Relaxed structures: KAuICl

In KAuICl, every K atom was replaced by Na, Rb, Ag or Cs. Each began in the structure of KAuICl, and the atoms and the lattice relaxed within its symmetry.

KAuICl (R3m), relaxed in WC (GPAW):
{"group": "R3m", "cell": {"a": 5.255, "c": 22.743}, "sites": [["Au", "3a", 0, 0, 0.4911], ["Cl", "3a", 0, 0, 0.3899], ["I", "3a", 0, 0, 0.6028], ["K", "3a", 0, 0, 0.0162]]}

KAuICl (started in R3m), relaxed in optPBE-vdW (VASP) (doubtful: it relaxed to a cell whose proportions differ from the given one's by over 8%):
{"group": "Cm", "cell": {"a": 8.76, "b": 5.058, "c": 8.529, "beta": 110.03}, "sites": [["Au", "2a", 0.0082, 0.5, 0.5246], ["Cl", "2a", 0.1054, 0.5, 0.8164], ["I", "2a", 0.4017, 0, 0.205], ["K", "2a", 0.4847, 0.5, 0.9541]]}

KAuICl (R3m), relaxed in r2SCAN (our DFT code):
{"group": "R3m", "cell": {"a": 5.149, "c": 23.425}, "sites": [["Au", "3a", 0, 0, 0.5084], ["Cl", "3a", 0, 0, 0.6068], ["I", "3a", 0, 0, 0.4005], ["K", "3a", 0, 0, 0.9842]]}

NaAuICl (R3m), relaxed in WC (GPAW):
{"group": "R3m", "cell": {"a": 4.564, "c": 23.158}, "sites": [["Au", "3a", 0, 0, 0.5077], ["Cl", "3a", 0, 0, 0.6075], ["I", "3a", 0, 0, 0.3981], ["Na", "3a", 0, 0, 0.9868]]}

NaAuICl (started in R3m), relaxed in optPBE-vdW (VASP):
{"group": "Cm", "cell": {"a": 7.735, "b": 4.468, "c": 8.381, "beta": 108.01}, "sites": [["Au", "2a", 0.4926, 0, 0.4779], ["Cl", "2a", 0.3948, 0, 0.1833], ["I", "2a", 0.0994, 0.5, 0.7995], ["Na", "2a", 0.0132, 0, 0.0393]]}

NaAuICl (started in R3m), relaxed in r2SCAN (our DFT code):
{"group": "Cm", "cell": {"a": 7.754, "b": 4.478, "c": 8.276, "beta": 108.24}, "sites": [["Au", "2a", 0.0073, 0.5, 0.522], ["Cl", "2a", 0.1052, 0.5, 0.8162], ["I", "2a", 0.4003, 0, 0.2001], ["Na", "2a", 0.4872, 0.5, 0.9617]]}

RbAuICl (R3m), relaxed in WC (GPAW):
{"group": "R3m", "cell": {"a": 5.551, "c": 22.56}, "sites": [["Au", "3a", 0, 0, 0.4907], ["Cl", "3a", 0, 0, 0.3887], ["I", "3a", 0, 0, 0.6033], ["Rb", "3a", 0, 0, 0.0174]]}

RbAuICl (started in R3m), relaxed in optPBE-vdW (VASP) (doubtful: it relaxed to a cell whose proportions differ from the given one's by over 8%):
{"group": "Cm", "cell": {"a": 9.342, "b": 5.392, "c": 8.499, "beta": 111.4}, "sites": [["Au", "2a", 0.009, 0.5, 0.5269], ["Cl", "2a", 0.1077, 0.5, 0.8219], ["I", "2a", 0.4007, 0, 0.2033], ["Rb", "2a", 0.4826, 0.5, 0.9478]]}

RbAuICl (started in R3m), relaxed in r2SCAN (our DFT code):
{"group": "Cm", "cell": {"a": 9.524, "b": 5.496, "c": 8.325, "beta": 112.38}, "sites": [["Au", "2a", 0.0092, 0.5, 0.5277], ["Cl", "2a", 0.109, 0.5, 0.8267], ["I", "2a", 0.3995, 0, 0.1991], ["Rb", "2a", 0.4822, 0.5, 0.9465]]}

AgAuICl (Cm), relaxed in WC (GPAW):
{"group": "Cm", "cell": {"a": 7.857, "b": 5.132, "c": 6.528, "beta": 90.84}, "sites": [["Ag", "2a", 0.4012, 0.5, 0.9092], ["Au", "2a", 0.0309, 0, 0.5129], ["Cl", "2a", 0.3104, 0.5, 0.2747], ["I", "2a", 0.2576, 0, 0.8031]]}

CsAuICl (Cm), relaxed in WC (GPAW):
{"group": "Cm", "cell": {"a": 10.119, "b": 5.903, "c": 8.237, "beta": 115.21}, "sites": [["Au", "2a", 0.01, 0.5, 0.5302], ["Cl", "2a", 0.1093, 0.5, 0.8386], ["Cs", "2a", 0.4799, 0.5, 0.9416], ["I", "2a", 0.4008, 0, 0.1895]]}

RbAuICl (Cm), held on the lattice of KAuICl, relaxed in PBEsol (our DFT code):
{"group": "Cm", "cell": {"a": 9.036, "b": 5.218, "c": 8.124, "beta": 111.78}, "sites": [["Au", "2a", 0.0095, 0.5, 0.5284], ["Cl", "2a", 0.1097, 0.5, 0.8294], ["I", "2a", 0.399, 0, 0.1968], ["Rb", "2a", 0.4818, 0.5, 0.9455]]}

RbAuICl (Cm), held on the lattice of KAuICl, relaxed in WC (GPAW):
{"group": "Cm", "cell": {"a": 9.094, "b": 5.251, "c": 8.168, "beta": 111.8}, "sites": [["Au", "2a", 0.4906, 0, 0.4717], ["Cl", "2a", 0.3898, 0, 0.1692], ["I", "2a", 0.1016, 0.5, 0.8051], ["Rb", "2a", 0.018, 0, 0.054]]}

RbAuICl (Cm), held on the lattice of KAuICl, relaxed in optPBE-vdW (VASP):
{"group": "Cm", "cell": {"a": 8.758, "b": 5.058, "c": 8.531, "beta": 110.05}, "sites": [["Au", "2a", 0.0083, 0.5, 0.525], ["Cl", "2a", 0.1046, 0.5, 0.8143], ["I", "2a", 0.4029, 0, 0.2078], ["Rb", "2a", 0.4843, 0.5, 0.9529]]}

RbAuICl (Cm), held on the lattice of KAuICl, relaxed in r2SCAN (our DFT code):
{"group": "Cm", "cell": {"a": 8.919, "b": 5.151, "c": 8.355, "beta": 110.87}, "sites": [["Au", "2a", 0.4912, 0, 0.4735], ["Cl", "2a", 0.3935, 0, 0.1802], ["I", "2a", 0.0984, 0.5, 0.7956], ["Rb", "2a", 0.0169, 0, 0.0507]]}
